Tetragonal Hf4FeGa from first principles

The starting structure is a calculated one from the Alexandria database (agm003739407).

How was it computed?
The geometry is from r2SCAN (our DFT code, 500 eV cutoff) under symmetry constraints. Single-point runs followed with the hybrid HSE06 (our DFT code). Values from PBEsol (our DFT code) follow a separate relaxation.

Computing times, on virtual CPUs of a shared AMD EPYC server
Method | k-points | One run
r2SCAN (our DFT code) | 5×5×6 | 88 s on 1 CPU
r2SCAN (VASP) | 5×5×6 | not given
PBEsol (our DFT code) | 5×5×6 | 68 s on 1 CPU
r2SCAN (our DFT code, second run) | 5×5×6 | 71 s on 1 CPU
MS1 (VASP) | 5×5×6 | not given
HSE06 (our DFT code) | 5×5×6 | 76 s on 12 CPUs
One run is the wall time to compute the 12-atom cell from scratch, at fixed geometry with those k-points, plus any analysis of its bands, orbitals and charges, which differs between methods.

The properties listed below are for a state with no moment on Fe. HSE06 tends to make a metal's bands too wide and its moments too large, so a GGA is often nearer to measurement. The density of states is a broadened average over interpolated bands, and can be 20% or more from the value at the Fermi level itself.

Where are the atoms?
The crystal is tetragonal (P4/mcc). Its primitive cell in JSON:
{"lattice_angstrom": [[6.43, 0.0, 0.0], [0.0, 6.43, 0.0], [0.0, 0.0, 5.551]], "species": ["Fe", "Fe", "Ga", "Ga", "Hf", "Hf", "Hf", "Hf", "Hf", "Hf", "Hf", "Hf"], "fractional": [[0.0, 0.0, 0.25], [0.0, 0.0, 0.75], [0.5, 0.5, 0.25], [0.5, 0.5, 0.75], [0.1543, 0.3118, 0.0], [0.8457, 0.6882, 0.0], [0.6882, 0.1543, 0.0], [0.3118, 0.8457, 0.0], [0.1543, 0.6882, 0.5], [0.8457, 0.3118, 0.5], [0.6882, 0.8457, 0.5], [0.3118, 0.1543, 0.5]]}

What is known of its stability?
At 0 K, PBEsol finds no imaginary vibration at the zone centre.

What does the calculation predict?
Formation energy (eV/atom): r2SCAN gives −0.225, PBEsol gives −0.315
Volume per atom (Å³): r2SCAN gives 19.13, PBEsol gives 18.50
Bulk modulus (GPa): PBEsol gives 114
Density of states within 0.4 eV of E_F (states/eV per atom): r2SCAN gives 0.95, HSE06 gives 0.69, PBEsol gives 1.15

It has no band gap in r2SCAN. It has none in HSE06 either.